Nb2WMoO8 (C2/m)

Nb2WMoO8 was modelled from Nb2WVO8 (C2/m; itself made from NbO2 by substitution) by replacing V by Mo.

How was it computed?
We optimised the atoms and lattice with plane-wave PBE in our DFT code, keeping the symmetry. We then ran PBE+U (VASP; U = 4 eV on V d, U = 4.38 eV on Mo d) on the result. For comparison we relaxed it with the machine-learned potential PET-OMat-S.

Computing times, on virtual CPUs of a shared Intel Xeon (Granite Rapids) server
Method | k-points | One run
PBE (our DFT code) | 7×7×7 | 2.4 min on 4 CPUs
PBE+U (VASP) | 7×7×7 | not given
HSE06 (our DFT code) | 4×4×4 | 4.3 min on 4 CPUs
PET-OMat-S | n/a | under 1 s on 1 CPU
One run is the wall time to compute the 12-atom cell from scratch, at fixed geometry with those k-points, plus any analysis of its bands, orbitals and charges, which differs between methods.

A machine-learned potential finds that this structure, once disturbed, distorts and gains at least 7 meV per atom. The density of states is a broadened average over interpolated bands, and can be 20% or more from the value at the Fermi level itself. Bulk Nb2WMoO8 was computed with parallel spins. At its relaxed geometry under PBE, the lower of two antiparallel starts ends within 15 meV per magnetic atom, so the true order is left open.

Where are the atoms?
Monoclinic, C2/m (No. 12), with a = 9.937 Å, b = 5.647 Å, c = 4.973 Å, β = 90.3°
O 8j (0.105, 0.243, 0.289), 4i (0.141, 0, 0.779), 4i (0.358, 0, 0.213)
Mo 2d (0, 1/2, 1/2)
Nb 4e (1/4, 1/4, 0)
W 2c (0, 0, 1/2)

What is known of its stability?
At 0 K, PET-OMat-S finds it unstable, with imaginary vibration at the zone centre (down to 109i cm⁻¹).

What does the calculation predict?
Property | Method and value
Formation energy (eV/atom) | PBE gives −2.166
Spin moment per atom (μB) | PBE gives 0.07, PBE+U gives 0.14
Volume per atom (Å³) | PBE gives 11.63, PET-OMat-S gives 12.44
Density of states within 0.4 eV of E_F (states/eV per atom) | PBE gives 0.45, PBE+U gives 0.32

It has no band gap in PBE, and the states at the Fermi level are mainly Nb d, Mo d and W d.